Relaxed structures: Ta2NbV3Mn6

Biaxial strain was applied to Ta2NbV3Mn6 in the (010) plane. Positive strain is tensile. Indices refer to the conventional cell of the ordered crystal (Cmmm). On the tetragonal axes of the simpler crystal in which Ta and Nb aren't told apart, (010) is of the type {110}. The atoms and the rest of the lattice relaxed, so that the only stress is the imposed one.

Ta2NbV3Mn6 (Cmmm), relaxed in PBEsol:
{"group": "Cmmm", "cell": {"a": 4.148, "b": 12.465, "c": 5.886}, "sites": [["Mn", "4k", 0, 0, 0.2641], ["Mn", "8n", 0, 0.3333, 0.2641], ["Nb", "2b", 0, 0.5, 0], ["Ta", "4i", 0, 0.167, 0], ["V", "2c", 0, 0.5, 0.5], ["V", "4j", 0, 0.1665, 0.5]]}

Ta2NbV3Mn6 (Cmmm), relaxed in HSE12:
{"group": "Cmmm", "cell": {"a": 4.175, "b": 12.523, "c": 5.892}, "sites": [["Mn", "4k", 0, 0, 0.2628], ["Mn", "8n", 0, 0.3334, 0.2628], ["Nb", "2b", 0, 0.5, 0], ["Ta", "4i", 0, 0.167, 0], ["V", "2c", 0, 0.5, 0.5], ["V", "4j", 0, 0.1664, 0.5]]}

Ta2NbV3Mn6 (Cmmm), relaxed in HSE06:
{"group": "Cmmm", "cell": {"a": 4.174, "b": 12.527, "c": 5.893}, "sites": [["Mn", "4l", 0, 0.5, 0.2628], ["Mn", "8n", 0, 0.1666, 0.2628], ["Nb", "2a", 0, 0, 0], ["Ta", "4i", 0, 0.333, 0], ["V", "2d", 0, 0, 0.5], ["V", "4j", 0, 0.3336, 0.5]]}

Ta2NbV3Mn6 (Cmmm), +1% biaxial strain in the (010) plane, relaxed in r2SCAN:
{"group": "Cmmm", "cell": {"a": 4.22, "b": 12.447, "c": 5.974}, "sites": [["Mn", "4k", 0, 0, 0.2634], ["Mn", "8n", 0, 0.3333, 0.2632], ["Nb", "2b", 0, 0.5, 0], ["Ta", "4i", 0, 0.1671, 0], ["V", "2c", 0, 0.5, 0.5], ["V", "4j", 0, 0.1665, 0.5]]}

Ta2NbV3Mn6 (Cmmm), +1% biaxial strain in the (010) plane, relaxed in PBEsol:
{"group": "Cmmm", "cell": {"a": 4.19, "b": 12.339, "c": 5.944}, "sites": [["Mn", "4k", 0, 0, 0.2647], ["Mn", "8n", 0, 0.3334, 0.2645], ["Nb", "2b", 0, 0.5, 0], ["Ta", "4i", 0, 0.167, 0], ["V", "2c", 0, 0.5, 0.5], ["V", "4j", 0, 0.1665, 0.5]]}

Ta2NbV3Mn6 (Cmmm), +1% biaxial strain in the (010) plane, relaxed in HSE06:
{"group": "Cmmm", "cell": {"a": 4.214, "b": 12.433, "c": 5.953}, "sites": [["Mn", "4k", 0, 0, 0.263], ["Mn", "8n", 0, 0.3335, 0.2629], ["Nb", "2b", 0, 0.5, 0], ["Ta", "4i", 0, 0.167, 0], ["V", "2c", 0, 0.5, 0.5], ["V", "4j", 0, 0.1664, 0.5]]}

Ta2NbV3Mn6 (Cmmm), +2% biaxial strain in the (010) plane, relaxed in r2SCAN:
{"group": "Cmmm", "cell": {"a": 4.262, "b": 12.331, "c": 6.033}, "sites": [["Mn", "4k", 0, 0, 0.2638], ["Mn", "8n", 0, 0.3333, 0.2635], ["Nb", "2b", 0, 0.5, 0], ["Ta", "4i", 0, 0.1671, 0], ["V", "2c", 0, 0.5, 0.5], ["V", "4j", 0, 0.1665, 0.5]]}

Ta2NbV3Mn6 (Cmmm), +2% biaxial strain in the (010) plane, relaxed in PBEsol:
{"group": "Cmmm", "cell": {"a": 4.231, "b": 12.217, "c": 6.003}, "sites": [["Mn", "4k", 0, 0, 0.2654], ["Mn", "8n", 0, 0.3334, 0.2651], ["Nb", "2b", 0, 0.5, 0], ["Ta", "4i", 0, 0.167, 0], ["V", "2c", 0, 0.5, 0.5], ["V", "4j", 0, 0.1665, 0.5]]}

Ta2NbV3Mn6 (Cmmm), +2% biaxial strain in the (010) plane, relaxed in HSE06:
{"group": "Cmmm", "cell": {"a": 4.256, "b": 12.344, "c": 6.012}, "sites": [["Mn", "4k", 0, 0, 0.2632], ["Mn", "8n", 0, 0.3335, 0.263], ["Nb", "2b", 0, 0.5, 0], ["Ta", "4i", 0, 0.167, 0], ["V", "2c", 0, 0.5, 0.5], ["V", "4j", 0, 0.1664, 0.5]]}

Ta2NbV3Mn6 (Cmmm), +3% biaxial strain in the (010) plane, relaxed in r2SCAN:
{"group": "Cmmm", "cell": {"a": 4.303, "b": 12.217, "c": 6.092}, "sites": [["Mn", "4k", 0, 0, 0.2644], ["Mn", "8n", 0, 0.3334, 0.2639], ["Nb", "2b", 0, 0.5, 0], ["Ta", "4i", 0, 0.1671, 0], ["V", "2c", 0, 0.5, 0.5], ["V", "4j", 0, 0.1665, 0.5]]}

Ta2NbV3Mn6 (Cmmm), +3% biaxial strain in the (010) plane, relaxed in PBEsol:
{"group": "Cmmm", "cell": {"a": 4.273, "b": 12.094, "c": 6.062}, "sites": [["Mn", "4k", 0, 0, 0.2662], ["Mn", "8n", 0, 0.3334, 0.2657], ["Nb", "2b", 0, 0.5, 0], ["Ta", "4i", 0, 0.167, 0], ["V", "2c", 0, 0.5, 0.5], ["V", "4j", 0, 0.1665, 0.5]]}

Ta2NbV3Mn6 (Cmmm), +3% biaxial strain in the (010) plane, relaxed in HSE12:
{"group": "Cmmm", "cell": {"a": 4.297, "b": 12.265, "c": 6.069}, "sites": [["Mn", "4l", 0, 0.5, 0.2635], ["Mn", "8n", 0, 0.1665, 0.2631], ["Nb", "2a", 0, 0, 0], ["Ta", "4i", 0, 0.333, 0], ["V", "2d", 0, 0, 0.5], ["V", "4j", 0, 0.3336, 0.5]]}

Ta2NbV3Mn6 (Cmmm), +3% biaxial strain in the (010) plane, relaxed in HSE06:
{"group": "Cmmm", "cell": {"a": 4.298, "b": 12.248, "c": 6.07}, "sites": [["Mn", "4k", 0, 0, 0.2635], ["Mn", "8n", 0, 0.3335, 0.2631], ["Nb", "2b", 0, 0.5, 0], ["Ta", "4i", 0, 0.167, 0], ["V", "2c", 0, 0.5, 0.5], ["V", "4j", 0, 0.1664, 0.5]]}

Ta2NbV3Mn6 (Cmmm), +3% biaxial strain in the (010) plane, other dimensions held, relaxed in r2SCAN:
{"group": "Cmmm", "cell": {"a": 4.303, "b": 12.559, "c": 6.092}, "sites": [["Mn", "4k", 0, 0, 0.263], ["Mn", "8n", 0, 0.3333, 0.2627], ["Nb", "2b", 0, 0.5, 0], ["Ta", "4i", 0, 0.1671, 0], ["V", "2c", 0, 0.5, 0.5], ["V", "4j", 0, 0.1665, 0.5]]}

Ta2NbV3Mn6 (Cmmm), +3% biaxial strain in the (010) plane, other dimensions held, relaxed in PBEsol:
{"group": "Cmmm", "cell": {"a": 4.273, "b": 12.465, "c": 6.062}, "sites": [["Mn", "4k", 0, 0, 0.2643], ["Mn", "8n", 0, 0.3333, 0.264], ["Nb", "2b", 0, 0.5, 0], ["Ta", "4i", 0, 0.167, 0], ["V", "2c", 0, 0.5, 0.5], ["V", "4j", 0, 0.1665, 0.5]]}

Ta2NbV3Mn6 (Cmmm), +3% biaxial strain in the (010) plane, other dimensions held, relaxed in HSE06:
{"group": "Cmmm", "cell": {"a": 4.298, "b": 12.528, "c": 6.07}, "sites": [["Mn", "4k", 0, 0, 0.2627], ["Mn", "8n", 0, 0.3334, 0.2624], ["Nb", "2b", 0, 0.5, 0], ["Ta", "4i", 0, 0.167, 0], ["V", "2c", 0, 0.5, 0.5], ["V", "4j", 0, 0.1664, 0.5]]}
